Relaxed structures: BaSe3

Films of BaSe3 with (001) faces were cut to different thicknesses. Each has the bulk's composition, and bare surfaces. The in-plane lattice was held at the bulk's, and all atoms relaxed.

BaSe3 (Cmcm), relaxed in r2SCAN+D4:
{"group": "Cmcm", "cell": {"a": 8.38, "b": 10.705, "c": 5.982}, "sites": [["Ba", "4c", 0, 0.1484, 0.75], ["Se", "4c", 0, 0.2738, 0.25], ["Se", "8g", 0.2134, 0.1293, 0.25]]}

The (001) surface of BaSe3 (Cmcm), 5.8 Å film, relaxed in HSE06:
8
Lattice="6.8782 0.0979 0 -1.6768 6.6714 0 0 0 15.9173" pbc="T T F"
Se 4.858 1.65 5.83
Se 0.195 2.142 6.397
Se 3.182 6.029 6.397
Ba -0.217 5.549 6.904
Ba 5.418 1.22 9.013
Se 2.02 0.74 9.521
Se 5.006 4.627 9.521
Se 0.344 5.119 10.087

The (001) surface of BaSe3 (Cmcm), 5.8 Å film, relaxed in PBEsol:
8
Lattice="6.749 0 0 -1.7381 6.5213 0 0 0 15.9173" pbc="T T F"
Se 4.757 1.531 5.878
Se 0.231 2.124 6.452
Se 3.018 5.751 6.452
Ba -0.322 5.433 6.899
Ba 5.333 1.088 9.018
Se 1.993 0.77 9.465
Se 4.78 4.397 9.465
Se 0.254 4.991 10.039

The (001) surface of BaSe3 (Cmcm), 5.8 Å film, relaxed in r2SCAN:
8
Lattice="6.8604 0.0547 0 -1.714 6.6431 0 0 0 15.9173" pbc="T T F"
Se 4.835 1.611 5.846
Se 0.204 2.154 6.4
Se 3.117 5.946 6.4
Ba -0.268 5.532 6.878
Ba 5.415 1.166 9.04
Se 2.029 0.752 9.517
Se 4.942 4.544 9.517
Se 0.311 5.087 10.071

The (001) surface of BaSe3 (Cmcm), 5.8 Å film, relaxed in r2SCAN+D4:
8
Lattice="6.7979 0.0584 0 -1.6943 6.5836 0 0 0 15.9173" pbc="T T F"
Se 4.78 1.609 5.855
Se 0.215 2.143 6.399
Se 3.088 5.882 6.399
Ba -0.266 5.486 6.871
Ba 5.37 1.156 9.047
Se 2.016 0.76 9.518
Se 4.889 4.499 9.518
Se 0.324 5.033 10.063

The (001) surface of BaSe3 (Cmcm), 8.8 Å film, relaxed in HSE06:
12
Lattice="6.8782 0.0979 0 -1.6768 6.6714 0 0 0 18.8345" pbc="T T F"
Se 4.661 1.801 6.202
Se 0.047 2.287 6.507
Se 3.003 6.134 6.507
Ba -0.491 5.76 6.6
Se 2.134 0.542 9.417
Ba 5.43 1.211 9.417
Se 5.227 4.568 9.417
Se 0.677 4.863 9.417
Ba -0.491 5.76 12.235
Se 0.047 2.287 12.327
Se 3.003 6.134 12.327
Se 4.661 1.801 12.632

The (001) surface of BaSe3 (Cmcm), 8.8 Å film, relaxed in PBEsol:
12
Lattice="6.749 0 0 -1.7381 6.5213 0 0 0 18.8345" pbc="T T F"
Se 4.576 1.67 6.272
Se 0.088 2.285 6.617
Se 2.825 5.848 6.617
Ba -0.596 5.644 6.665
Se 2.088 0.581 9.417
Ba 5.34 1.083 9.417
Se 4.987 4.354 9.417
Se 0.591 4.732 9.417
Se 0.088 2.285 12.217
Ba -0.596 5.644 12.17
Se 2.825 5.848 12.217
Se 4.576 1.67 12.562

The (001) surface of BaSe3 (Cmcm), 8.8 Å film, relaxed in r2SCAN:
12
Lattice="6.8604 0.0547 0 -1.714 6.6431 0 0 0 18.8345" pbc="T T F"
Se 4.649 1.754 6.197
Se 0.061 2.298 6.498
Se 2.941 6.047 6.498
Ba -0.53 5.734 6.585
Se 2.13 0.569 9.417
Ba 5.428 1.156 9.417
Se 5.145 4.493 9.417
Se 0.627 4.844 9.417
Ba -0.53 5.734 12.25
Se 0.061 2.298 12.336
Se 2.941 6.047 12.336
Se 4.649 1.754 12.638

The (001) surface of BaSe3 (Cmcm), 8.8 Å film, relaxed in r2SCAN+D4:
12
Lattice="6.7979 0.0584 0 -1.6943 6.5836 0 0 0 18.8345" pbc="T T F"
Se 4.593 1.752 6.215
Se 0.071 2.287 6.501
Se 2.912 5.984 6.501
Ba -0.517 5.679 6.582
Se 2.114 0.578 9.417
Ba 5.39 1.14 9.417
Se 5.089 4.451 9.417
Se 0.633 4.795 9.417
Se 0.071 2.287 12.333
Ba -0.517 5.679 12.253
Se 2.912 5.984 12.333
Se 4.593 1.752 12.62

The (001) surface of BaSe3 (Cmcm), 11.7 Å film, relaxed in HSE06:
16
Lattice="6.8782 0.0979 0 -1.6768 6.6714 0 0 0 21.7518" pbc="T T F"
Se 4.96 1.572 5.918
Se 0.323 2.064 6.368
Se 3.29 5.926 6.368
Ba -0.151 5.499 6.644
Ba 5.64 1.049 9.131
Se 2.267 0.482 9.389
Se 5.32 4.454 9.389
Se 0.733 4.82 9.686
Se 4.468 1.95 12.066
Se -0.118 2.315 12.363
Se 2.934 6.287 12.363
Ba -0.439 5.72 12.62
Ba 5.353 1.27 15.108
Se 1.911 0.843 15.384
Se 4.879 4.705 15.384
Se 0.242 5.197 15.834

The (001) surface of BaSe3 (Cmcm), 11.7 Å film, relaxed in PBEsol:
16
Lattice="6.749 0 0 -1.7381 6.5213 0 0 0 21.7518" pbc="T T F"
Se 4.903 1.419 6.03
Se 0.395 2.028 6.508
Se 3.153 5.618 6.508
Ba -0.223 5.357 6.75
Ba 5.576 0.901 9.197
Se 2.256 0.5 9.44
Se 5.108 4.212 9.44
Se 0.663 4.676 9.764
Se 4.348 1.845 11.988
Se -0.098 2.309 12.312
Se 2.754 6.021 12.312
Ba -0.566 5.62 12.555
Ba 5.234 1.164 15.002
Se 1.858 0.904 15.244
Se 4.616 4.493 15.244
Se 0.108 5.103 15.722

The (001) surface of BaSe3 (Cmcm), 11.7 Å film, relaxed in r2SCAN:
16
Lattice="6.8604 0.0547 0 -1.714 6.6431 0 0 0 21.7518" pbc="T T F"
Se 4.931 1.537 5.93
Se 0.325 2.083 6.366
Se 3.218 5.848 6.366
Ba -0.208 5.486 6.619
Ba 5.631 1 9.15
Se 2.266 0.504 9.384
Se 5.242 4.379 9.384
Se 0.686 4.799 9.668
Se 4.461 1.898 12.084
Se -0.096 2.319 12.368
Se 2.881 6.193 12.368
Ba -0.484 5.698 12.602
Ba 5.354 1.212 15.132
Se 1.929 0.85 15.386
Se 4.822 4.615 15.386
Se 0.215 5.161 15.822

The (001) surface of BaSe3 (Cmcm), 11.7 Å film, relaxed in r2SCAN+D4:
16
Lattice="6.7979 0.0584 0 -1.6943 6.5836 0 0 0 21.7518" pbc="T T F"
Se 4.869 1.54 5.947
Se 0.328 2.078 6.374
Se 3.18 5.79 6.374
Ba -0.209 5.442 6.621
Ba 5.578 0.996 9.159
Se 2.244 0.516 9.389
Se 5.183 4.341 9.389
Se 0.69 4.751 9.667
Se 4.413 1.891 12.085
Se -0.079 2.301 12.363
Se 2.859 6.126 12.363
Ba -0.474 5.646 12.593
Ba 5.313 1.2 15.131
Se 1.923 0.852 15.378
Se 4.776 4.564 15.378
Se 0.235 5.101 15.805

The (001) surface of BaSe3 (Cmcm), 14.6 Å film, relaxed in HSE06:
20
Lattice="6.8782 0.0979 0 -1.6768 6.6714 0 0 0 24.6691" pbc="T T F"
Se 4.739 1.742 6.018
Se 0.115 2.227 6.397
Se 3.079 6.085 6.397
Ba -0.388 5.681 6.564
Ba 5.467 1.182 9.227
Se 2.142 0.56 9.347
Se 5.212 4.556 9.347
Se 0.649 4.884 9.482
Se 4.463 1.954 12.335
Se -0.119 2.353 12.335
Ba -0.556 5.81 12.335
Se 2.898 6.278 12.335
Se 0.649 4.884 15.187
Se 2.142 0.56 15.322
Se 5.212 4.556 15.322
Ba 5.467 1.182 15.442
Ba -0.388 5.681 18.106
Se 0.115 2.227 18.272
Se 3.079 6.085 18.272
Se 4.739 1.742 18.651

The (001) surface of BaSe3 (Cmcm), 14.6 Å film, relaxed in PBEsol:
20
Lattice="6.749 0 0 -1.7381 6.5213 0 0 0 24.6691" pbc="T T F"
Se 4.654 1.61 6.178
Se 0.16 2.215 6.58
Se 2.912 5.796 6.58
Ba -0.484 5.557 6.702
Ba 5.385 1.048 9.322
Se 2.108 0.595 9.422
Se 4.979 4.331 9.422
Se 0.562 4.754 9.578
Se 4.353 1.841 12.335
Se -0.094 2.362 12.335
Ba -0.68 5.708 12.335
Se 2.704 6.004 12.335
Se 0.562 4.754 15.091
Se 2.108 0.595 15.247
Se 4.979 4.331 15.247
Ba 5.385 1.048 15.347
Ba -0.484 5.557 17.967
Se 0.16 2.215 18.089
Se 2.912 5.796 18.089
Se 4.654 1.61 18.491

The (001) surface of BaSe3 (Cmcm), 14.6 Å film, relaxed in r2SCAN:
20
Lattice="6.8604 0.0547 0 -1.714 6.6431 0 0 0 24.6691" pbc="T T F"
Se 4.722 1.698 6.011
Se 0.126 2.239 6.381
Se 3.016 5.999 6.381
Ba -0.431 5.658 6.536
Ba 5.465 1.127 9.226
Se 2.141 0.582 9.335
Se 5.135 4.479 9.335
Se 0.601 4.864 9.47
Se 4.458 1.9 12.335
Se -0.098 2.358 12.335
Ba -0.594 5.783 12.335
Se 2.842 6.185 12.335
Se 0.601 4.864 15.199
Se 2.141 0.582 15.334
Se 5.135 4.479 15.334
Ba 5.465 1.127 15.443
Ba -0.431 5.658 18.133
Se 0.126 2.239 18.288
Se 3.016 5.999 18.288
Se 4.722 1.698 18.658

The (001) surface of BaSe3 (Cmcm), 14.6 Å film, relaxed in r2SCAN+D4:
20
Lattice="6.7979 0.0584 0 -1.6943 6.5836 0 0 0 24.6691" pbc="T T F"
Se 4.666 1.697 6.042
Se 0.136 2.229 6.399
Se 2.985 5.936 6.399
Ba -0.423 5.607 6.547
Ba 5.425 1.114 9.243
Se 2.125 0.591 9.348
Se 5.08 4.437 9.348
Se 0.609 4.814 9.48
Se 4.409 1.894 12.335
Se -0.085 2.344 12.335
Ba -0.584 5.731 12.335
Se 2.817 6.12 12.335
Se 0.609 4.814 15.189
Se 2.125 0.591 15.321
Se 5.08 4.437 15.321
Ba 5.425 1.114 15.426
Ba -0.423 5.607 18.122
Se 0.136 2.229 18.27
Se 2.985 5.936 18.27
Se 4.666 1.697 18.627
